Relaxed structures: Cu2CdGeSSe3

Films of Cu2CdGeSSe3 with (010) faces were cut to different thicknesses. Each has the bulk's composition, and bare surfaces. Indices refer to the conventional cell of the ordered crystal (Cm). On the tetragonal axes of the simpler crystal in which S and Se aren't told apart, (010) is of the type {110}. The in-plane lattice was held at the bulk's, and all atoms relaxed.

Cu2CdGeSSe3 (Cm), relaxed in PBEsol:
{"group": "Cm", "cell": {"a": 7.995, "b": 8.012, "c": 6.719, "beta": 126.02}, "sites": [["Cd", "2a", 0.0127, 0.5, 0.5215], ["Cu", "4b", 0.0008, 0.2357, 0.9995], ["Ge", "2a", 0.0002, 0, 0.5162], ["S", "2a", 0.406, 0.5, 0.7786], ["Se", "2a", 0.3731, 0, 0.7933], ["Se", "4b", 0.3678, 0.2663, 0.2386]]}

Cu2CdGeSSe3 (Cm), relaxed in r2SCAN+D3(BJ):
{"group": "Cm", "cell": {"a": 8.011, "b": 8.032, "c": 6.717, "beta": 126.11}, "sites": [["Cd", "2a", 0.0128, 0.5, 0.5216], ["Cu", "4b", 0.0005, 0.2356, 0.9994], ["Ge", "2a", 0.0006, 0, 0.5161], ["S", "2a", 0.4068, 0.5, 0.7754], ["Se", "2a", 0.3698, 0, 0.79], ["Se", "4b", 0.3691, 0.2683, 0.2419]]}

The (010) surface of Cu2CdGeSSe3 (Cm), 4.0 Å film, relaxed in HSE06:
8
Lattice="6.8522 -0.0077 0 -2.031 6.4854 0 0 0 16.7762" pbc="T T F"
Se 2.198 5.038 6.448
Cu 3.026 2.991 7.145
Se 1.156 0.466 8.388
S 4.314 1.683 8.388
Cd 4.178 5.203 8.388
Ge 1.284 6.108 8.388
Cu 3.026 2.991 9.631
Se 2.198 5.038 10.328

The (010) surface of Cu2CdGeSSe3 (Cm), 4.0 Å film, relaxed in PBEsol:
8
Lattice="6.7742 0 0 -2.0007 6.4141 0 0 0 16.7762" pbc="T T F"
Se 2.155 4.951 6.425
Cu 3.032 2.987 7.18
Se 1.111 0.513 8.388
S 4.291 1.675 8.388
Cd 4.139 5.139 8.388
Ge 1.256 6.02 8.388
Cu 3.032 2.987 9.596
Se 2.155 4.951 10.351

The (010) surface of Cu2CdGeSSe3 (Cm), 4.0 Å film, relaxed in r2SCAN:
8
Lattice="6.8174 0.0061 0 -2.0077 6.4552 0 0 0 16.7762" pbc="T T F"
Se 2.159 4.999 6.429
Cu 3.049 3.022 7.175
Se 1.128 0.481 8.388
S 4.311 1.694 8.388
Cd 4.196 5.141 8.388
Ge 1.28 6.08 8.388
Cu 3.049 3.022 9.601
Se 2.159 4.999 10.347

The (010) surface of Cu2CdGeSSe3 (Cm), 4.0 Å film, relaxed in r2SCAN+D3(BJ):
8
Lattice="6.7727 0.0109 0 -1.9899 6.416 0 0 0 16.7762" pbc="T T F"
Se 2.131 4.964 6.427
Cu 3.039 2.999 7.174
Se 1.112 0.509 8.388
S 4.312 1.686 8.388
Cd 4.176 5.113 8.388
Ge 1.272 6.047 8.388
Cu 3.039 2.999 9.602
Se 2.131 4.964 10.35

The (010) surface of Cu2CdGeSSe3 (Cm), 8.0 Å film, relaxed in HSE06:
16
Lattice="6.8522 -0.0077 0 -2.031 6.4854 0 0 0 20.7822" pbc="T T F"
Se 2.406 5.756 6.225
Cu 2.771 3.709 7.126
Se -0.991 5.942 8.105
Ge 1.364 6.356 8.178
S 3.365 2.175 8.528
Cd 5.514 3.502 8.864
Se 2.495 5.517 10.138
Cu 4.837 6.284 10.29
Cu 2.426 3.045 10.492
Se 0.084 2.278 10.644
Cd 3.103 0.263 11.918
S -1.077 5.422 12.254
Ge 5.805 3.11 12.604
Se 3.451 2.695 12.677
Cu 0.36 0.47 13.656
Se -0.005 2.517 14.558

The (010) surface of Cu2CdGeSSe3 (Cm), 8.0 Å film, relaxed in PBEsol:
16
Lattice="6.7742 0 0 -2.0007 6.4141 0 0 0 20.7822" pbc="T T F"
Se 2.545 5.704 6.354
Cu 2.834 3.727 7.359
Se -1.032 5.918 8.01
Ge 1.345 6.255 8.254
S 3.291 2.15 8.699
Cd 5.392 3.549 8.887
Se 2.449 5.391 10.242
Cu 4.733 6.153 10.17
Se 0.062 2.184 10.54
Cu 2.346 2.946 10.612
Cd 3.005 0.342 11.896
S -1.097 5.357 12.084
Ge 5.732 3.048 12.528
Se 3.355 2.711 12.772
Cu 0.447 0.52 13.423
Se 0.158 2.497 14.428

The (010) surface of Cu2CdGeSSe3 (Cm), 8.0 Å film, relaxed in r2SCAN:
16
Lattice="6.8174 0.0061 0 -2.0077 6.4552 0 0 0 20.7822" pbc="T T F"
Se 2.448 5.712 6.269
Cu 2.794 3.718 7.243
Se -0.999 5.956 8.074
Ge 1.37 6.32 8.21
S 3.344 2.174 8.602
Cd 5.474 3.547 8.861
Se 2.491 5.467 10.187
Cu 4.808 6.231 10.246
Cu 2.403 3 10.536
Se 0.086 2.236 10.595
Cd 3.069 0.316 11.921
S -1.069 5.399 12.18
Ge 5.782 3.096 12.572
Se 3.414 2.732 12.708
Cu 0.389 0.488 13.539
Se 0.043 2.482 14.513

The (010) surface of Cu2CdGeSSe3 (Cm), 8.0 Å film, relaxed in r2SCAN+D3(BJ):
16
Lattice="6.7727 0.0109 0 -1.9899 6.416 0 0 0 20.7822" pbc="T T F"
Se 2.459 5.694 6.283
Cu 2.78 3.699 7.261
Se -0.998 5.929 8.047
Ge 1.364 6.283 8.217
S 3.319 2.162 8.628
Cd 5.445 3.537 8.858
Se 2.469 5.423 10.193
Cu 4.774 6.184 10.219
Se 0.078 2.21 10.589
Cu 2.383 2.97 10.563
Cd 3.054 0.324 11.924
S -1.062 5.365 12.154
Ge 5.745 3.081 12.565
Se 3.383 2.726 12.735
Cu 0.389 0.486 13.521
Se 0.068 2.48 14.5

The (010) surface of Cu2CdGeSSe3 (Cm), 12.0 Å film, relaxed in HSE06:
24
Lattice="6.8522 -0.0077 0 -2.031 6.4854 0 0 0 24.7881" pbc="T T F"
Se 2.352 5.807 6.223
Cu 2.729 3.746 7.057
Se -1.002 5.999 8.159
Ge 1.354 6.402 8.205
S 3.394 2.225 8.425
Cd 5.53 3.523 8.768
Se 2.492 5.623 10.176
Cu 2.408 3.202 10.268
Cu 4.875 6.282 10.37
Se 0.142 2.308 10.538
Se 3.518 2.62 12.394
Ge 5.826 3.224 12.394
S -1.128 5.496 12.394
Cd 1.285 6.435 12.394
Se 0.142 2.308 14.25
Cu 4.875 6.282 14.419
Cu 2.408 3.202 14.52
Se 2.492 5.623 14.612
Cd 5.53 3.523 16.021
S 3.394 2.225 16.363
Se -1.002 5.999 16.629
Ge 1.354 6.402 16.583
Cu 2.729 3.746 17.731
Se 2.352 5.807 18.565

The (010) surface of Cu2CdGeSSe3 (Cm), 12.0 Å film, relaxed in PBEsol:
24
Lattice="6.7742 0 0 -2.0007 6.4141 0 0 0 24.7881" pbc="T T F"
Se 2.407 5.74 6.294
Cu 2.744 3.762 7.246
Se -1.038 5.967 8.183
Ge 1.346 6.309 8.264
S 3.364 2.21 8.529
Cd 5.456 3.534 8.862
Cu 2.361 3.163 10.295
Se 2.49 5.535 10.25
Cu 4.828 6.182 10.384
Se 0.172 2.228 10.527
Se 3.419 2.611 12.394
Ge 5.763 3.181 12.394
S -1.16 5.481 12.394
Cd 1.228 6.389 12.394
Se 0.172 2.228 14.261
Cu 4.828 6.182 14.405
Cu 2.361 3.163 14.494
Se 2.49 5.535 14.538
Cd 5.456 3.534 15.926
S 3.364 2.21 16.259
Ge 1.346 6.309 16.524
Se -1.038 5.967 16.605
Cu 2.744 3.762 17.542
Se 2.407 5.74 18.494

The (010) surface of Cu2CdGeSSe3 (Cm), 12.0 Å film, relaxed in r2SCAN:
24
Lattice="6.8174 0.0061 0 -2.0077 6.4552 0 0 0 24.7881" pbc="T T F"
Se 2.354 5.749 6.244
Cu 2.73 3.75 7.165
Se -1.014 6.004 8.179
Ge 1.357 6.366 8.226
S 3.393 2.222 8.477
Cd 5.518 3.542 8.785
Se 2.506 5.588 10.205
Cu 2.401 3.191 10.275
Cu 4.867 6.257 10.381
Se 0.171 2.279 10.532
Se 3.48 2.63 12.394
Ge 5.806 3.226 12.394
S -1.145 5.505 12.394
Cd 1.267 6.426 12.394
Se 0.171 2.279 14.256
Cu 4.867 6.257 14.407
Cu 2.401 3.191 14.513
Se 2.506 5.588 14.583
Cd 5.518 3.542 16.003
S 3.393 2.222 16.312
Se -1.014 6.004 16.609
Ge 1.357 6.366 16.562
Cu 2.73 3.75 17.623
Se 2.354 5.749 18.544

The (010) surface of Cu2CdGeSSe3 (Cm), 12.0 Å film, relaxed in r2SCAN+D3(BJ):
24
Lattice="6.7727 0.0109 0 -1.9899 6.416 0 0 0 24.7881" pbc="T T F"
Se 2.356 5.734 6.254
Cu 2.711 3.733 7.175
Se -1.014 5.975 8.177
Ge 1.352 6.332 8.235
S 3.372 2.216 8.492
Cd 5.495 3.527 8.798
Se 2.489 5.557 10.214
Cu 2.387 3.171 10.29
Cu 4.84 6.212 10.384
Se 0.175 2.253 10.539
Se 3.455 2.616 12.394
Ge 5.773 3.202 12.394
S -1.139 5.468 12.394
Cd 1.256 6.388 12.394
Se 0.175 2.253 14.249
Cu 4.84 6.212 14.404
Cu 2.387 3.171 14.498
Se 2.489 5.557 14.574
Cd 5.495 3.527 15.99
S 3.372 2.216 16.296
Se -1.014 5.975 16.611
Ge 1.352 6.332 16.553
Cu 2.711 3.733 17.613
Se 2.356 5.734 18.534

The (010) surface of Cu2CdGeSSe3 (Cm), 16.0 Å film, relaxed in HSE06:
32
Lattice="6.8522 -0.0077 0 -2.031 6.4854 0 0 0 28.7941" pbc="T T F"
Se 2.377 5.833 6.192
Cu 2.753 3.775 7.045
Se -0.996 6.012 8.097
Ge 1.356 6.427 8.162
S 3.392 2.247 8.423
Cd 5.533 3.551 8.779
Se 2.496 5.628 10.122
Cu 2.385 3.205 10.271
Cu 4.867 6.304 10.295
Se 0.121 2.324 10.562
S -1.12 5.526 12.312
Cd 1.282 6.47 12.308
Se 3.499 2.649 12.411
Ge 5.808 3.257 12.424
Cu 4.831 6.415 14.235
Se 0.116 2.379 14.291
Se 2.526 5.618 14.503
Cu 2.421 3.176 14.559
Ge 3.397 0.018 16.371
Se -0.942 5.895 16.383
S 3.322 2.279 16.482
Cd 5.724 3.224 16.486
Se 2.531 5.563 18.232
Cu 2.456 3.065 18.499
Cu 4.795 6.444 18.523
Se 0.085 2.389 18.672
Cd 3.122 0.312 20.015
S -1.05 5.494 20.371
Ge 5.798 3.181 20.633
Se 3.445 2.765 20.697
Cu 0.342 0.537 21.749
Se -0.034 2.594 22.602

The (010) surface of Cu2CdGeSSe3 (Cm), 16.0 Å film, relaxed in PBEsol:
32
Lattice="6.7742 0 0 -2.0007 6.4141 0 0 0 28.7941" pbc="T T F"
Se 2.479 5.779 6.317
Cu 2.801 3.799 7.282
Se -1.024 5.985 8.114
Ge 1.355 6.341 8.257
S 3.352 2.235 8.589
Cd 5.45 3.579 8.888
Se 2.492 5.534 10.236
Cu 4.815 6.198 10.3
Cu 2.327 3.159 10.364
Se 0.135 2.242 10.56
S -1.142 5.509 12.3
Ge 5.738 3.217 12.433
Cd 1.241 6.409 12.363
Se 3.396 2.63 12.471
Cu 4.775 6.345 14.197
Se 0.149 2.317 14.308
Se 2.536 5.524 14.486
Cu 2.388 3.138 14.597
Se -0.991 5.837 16.323
Ge 3.351 0.01 16.361
Cd 5.629 3.202 16.431
S 3.245 2.302 16.494
Se 2.522 5.449 18.234
Cu 4.714 6.366 18.43
Cu 2.428 2.991 18.494
Se 0.105 2.327 18.558
Cd 3.063 0.372 19.906
S -1.036 5.442 20.205
Ge 5.743 3.134 20.537
Se 3.364 2.778 20.68
Cu 0.414 0.592 21.512
Se 0.092 2.572 22.477

The (010) surface of Cu2CdGeSSe3 (Cm), 16.0 Å film, relaxed in r2SCAN:
32
Lattice="6.8174 0.0061 0 -2.0077 6.4552 0 0 0 28.7941" pbc="T T F"
Se 2.392 5.778 6.23
Cu 2.762 3.78 7.167
Se -1.005 6.021 8.117
Ge 1.363 6.393 8.196
S 3.387 2.246 8.496
Cd 5.515 3.579 8.803
Se 2.509 5.59 10.167
Cu 2.373 3.189 10.302
Cu 4.858 6.271 10.308
Se 0.143 2.292 10.555
S -1.13 5.531 12.312
Cd 1.273 6.453 12.33
Se 3.458 2.654 12.434
Ge 5.785 3.257 12.423
Cu 4.82 6.402 14.222
Se 0.144 2.356 14.295
Se 2.549 5.587 14.499
Cu 2.415 3.171 14.572
Ge 3.38 0.026 16.371
Se -0.954 5.878 16.36
S 3.282 2.306 16.482
Cd 5.686 3.229 16.464
Se 2.548 5.522 18.239
Cu 2.453 3.041 18.486
Cu 4.778 6.419 18.492
Se 0.104 2.359 18.627
Cd 3.11 0.348 19.991
S -1.026 5.471 20.298
Ge 5.775 3.169 20.598
Se 3.407 2.796 20.677
Cu 0.357 0.549 21.627
Se -0.012 2.547 22.564

The (010) surface of Cu2CdGeSSe3 (Cm), 16.0 Å film, relaxed in r2SCAN+D3(BJ):
32
Lattice="6.7727 0.0109 0 -1.9899 6.416 0 0 0 28.7941" pbc="T T F"
Se 2.401 5.767 6.255
Cu 2.747 3.767 7.192
Se -1.003 5.995 8.117
Ge 1.359 6.364 8.217
S 3.366 2.242 8.527
Cd 5.493 3.568 8.827
Se 2.49 5.561 10.188
Cu 2.359 3.171 10.336
Cu 4.829 6.227 10.31
Se 0.146 2.266 10.571
S -1.125 5.491 12.31
Cd 1.261 6.412 12.344
Ge 5.749 3.232 12.431
Se 3.432 2.635 12.451
Cu 4.794 6.362 14.213
Se 0.147 2.336 14.298
Se 2.538 5.55 14.496
Cu 2.403 3.149 14.581
Se -0.949 5.838 16.343
Ge 3.358 0.019 16.363
S 3.256 2.289 16.485
Cd 5.642 3.21 16.451
Se 2.537 5.479 18.223
Cu 2.438 3.014 18.485
Cu 4.75 6.385 18.458
Se 0.099 2.347 18.606
Cd 3.102 0.355 19.968
S -1.016 5.445 20.267
Ge 5.741 3.161 20.577
Se 3.379 2.792 20.677
Cu 0.356 0.553 21.602
Se 0.009 2.554 22.539
